Relaxed structures: MgZrPd2

The crystal structure of MgZrPd2 was changed from Fm-3m to P63/mmc or P4/mmm. The composition was held, and the atoms and the lattice relaxed within each structure's symmetry.

MgZrPd2 (Fm-3m), relaxed in r2SCAN (our DFT code):
{"group": "Fm-3m", "cell": {"a": 6.519}, "sites": [["Mg", "4a", 0, 0, 0], ["Pd", "8c", 0.25, 0.25, 0.25], ["Zr", "4b", 0, 0, 0.5]]}

MgZrPd2 (Fm-3m), relaxed in PBEsol (our DFT code):
{"group": "Fm-3m", "cell": {"a": 6.475}, "sites": [["Mg", "4a", 0, 0, 0], ["Pd", "8c", 0.25, 0.25, 0.25], ["Zr", "4b", 0, 0, 0.5]]}

MgZrPd2 (Fm-3m), relaxed in LDA (VASP):
{"group": "Fm-3m", "cell": {"a": 6.421}, "sites": [["Mg", "4a", 0, 0, 0], ["Pd", "8c", 0.25, 0.25, 0.25], ["Zr", "4b", 0, 0, 0.5]]}

MgZrPd2 (Fm-3m), relaxed in WC (Quantum ESPRESSO):
{"group": "Fm-3m", "cell": {"a": 6.494}, "sites": [["Mg", "4a", 0, 0, 0], ["Pd", "8c", 0.25, 0.25, 0.25], ["Zr", "4b", 0, 0, 0.5]]}

MgZrPd2 (Fm-3m), relaxed in LAK (VASP):
{"group": "Fm-3m", "cell": {"a": 6.624}, "sites": [["Mg", "4a", 0, 0, 0], ["Pd", "8c", 0.25, 0.25, 0.25], ["Zr", "4b", 0, 0, 0.5]]}

MgZrPd2 (Fm-3m), relaxed in TM (VASP):
{"group": "Fm-3m", "cell": {"a": 6.493}, "sites": [["Mg", "4a", 0, 0, 0], ["Pd", "8c", 0.25, 0.25, 0.25], ["Zr", "4b", 0, 0, 0.5]]}

MgZrPd2 (Fm-3m), relaxed in HSE03 (our DFT code):
{"group": "Fm-3m", "cell": {"a": 6.521}, "sites": [["Mg", "4a", 0, 0, 0], ["Pd", "8c", 0.25, 0.25, 0.25], ["Zr", "4b", 0, 0, 0.5]]}

MgZrPd2 (Fm-3m), relaxed in HSE06 (our DFT code):
{"group": "Fm-3m", "cell": {"a": 6.517}, "sites": [["Mg", "4a", 0, 0, 0], ["Pd", "8c", 0.25, 0.25, 0.25], ["Zr", "4b", 0, 0, 0.5]]}

MgZrPd2 (P63/mmc), relaxed in PBEsol (our DFT code):
{"group": "P6_3/mmc", "cell": {"a": 4.379, "c": 8.441}, "sites": [["Mg", "2a", 0, 0, 0], ["Pd", "4f", "1/3", "2/3", 0.5888], ["Zr", "2c", "1/3", "2/3", 0.25]]}

MgZrPd2 (P63/mmc), relaxed in WC (Quantum ESPRESSO):
{"group": "P6_3/mmc", "cell": {"a": 4.392, "c": 8.47}, "sites": [["Mg", "2a", 0, 0, 0], ["Pd", "4f", "1/3", "2/3", 0.589], ["Zr", "2c", "1/3", "2/3", 0.25]]}

MgZrPd2 (P63/mmc), relaxed in TM (VASP):
{"group": "P6_3/mmc", "cell": {"a": 4.388, "c": 8.477}, "sites": [["Mg", "2a", 0, 0, 0], ["Pd", "4f", "1/3", "2/3", 0.5883], ["Zr", "2c", "1/3", "2/3", 0.25]]}

MgZrPd2 (P63/mmc), relaxed in HSE03 (our DFT code):
{"group": "P6_3/mmc", "cell": {"a": 4.397, "c": 8.535}, "sites": [["Mg", "2a", 0, 0, 0], ["Pd", "4f", "1/3", "2/3", 0.5884], ["Zr", "2c", "1/3", "2/3", 0.25]]}

MgZrPd2 (P63/mmc), relaxed in HSE06 (our DFT code):
{"group": "P6_3/mmc", "cell": {"a": 4.393, "c": 8.537}, "sites": [["Mg", "2a", 0, 0, 0], ["Pd", "4f", "1/3", "2/3", 0.5884], ["Zr", "2c", "1/3", "2/3", 0.25]]}

MgZrPd2 (P4/mmm), relaxed in r2SCAN (our DFT code):
{"group": "P4/mmm", "cell": {"a": 3.232, "c": 6.683}, "sites": [["Mg", "1a", 0, 0, 0], ["Pd", "2h", 0.5, 0.5, 0.2465], ["Zr", "1b", 0, 0, 0.5]]}

MgZrPd2 (P4/mmm), relaxed in PBEsol (our DFT code):
{"group": "P4/mmm", "cell": {"a": 3.134, "c": 6.867}, "sites": [["Mg", "1a", 0, 0, 0], ["Pd", "2h", 0.5, 0.5, 0.2403], ["Zr", "1b", 0, 0, 0.5]]}

MgZrPd2 (P4/mmm), relaxed in WC (Quantum ESPRESSO):
{"group": "P4/mmm", "cell": {"a": 3.155, "c": 6.854}, "sites": [["Mg", "1a", 0, 0, 0], ["Pd", "2h", 0.5, 0.5, 0.2419], ["Zr", "1b", 0, 0, 0.5]]}

MgZrPd2 (P4/mmm), relaxed in LAK (VASP):
{"group": "P4/mmm", "cell": {"a": 3.329, "c": 6.681}, "sites": [["Mg", "1a", 0, 0, 0], ["Pd", "2h", 0.5, 0.5, 0.2515], ["Zr", "1b", 0, 0, 0.5]]}

MgZrPd2 (P4/mmm), relaxed in TM (VASP):
{"group": "P4/mmm", "cell": {"a": 3.129, "c": 6.915}, "sites": [["Mg", "1a", 0, 0, 0], ["Pd", "2h", 0.5, 0.5, 0.2364], ["Zr", "1b", 0, 0, 0.5]]}

MgZrPd2 (P4/mmm), relaxed in HSE03 (our DFT code):
{"group": "P4/mmm", "cell": {"a": 3.291, "c": 6.57}, "sites": [["Mg", "1a", 0, 0, 0], ["Pd", "2h", 0.5, 0.5, 0.2575], ["Zr", "1b", 0, 0, 0.5]]}

MgZrPd2 (P4/mmm), relaxed in HSE06 (our DFT code):
{"group": "P4/mmm", "cell": {"a": 3.288, "c": 6.574}, "sites": [["Mg", "1a", 0, 0, 0], ["Pd", "2h", 0.5, 0.5, 0.2582], ["Zr", "1b", 0, 0, 0.5]]}
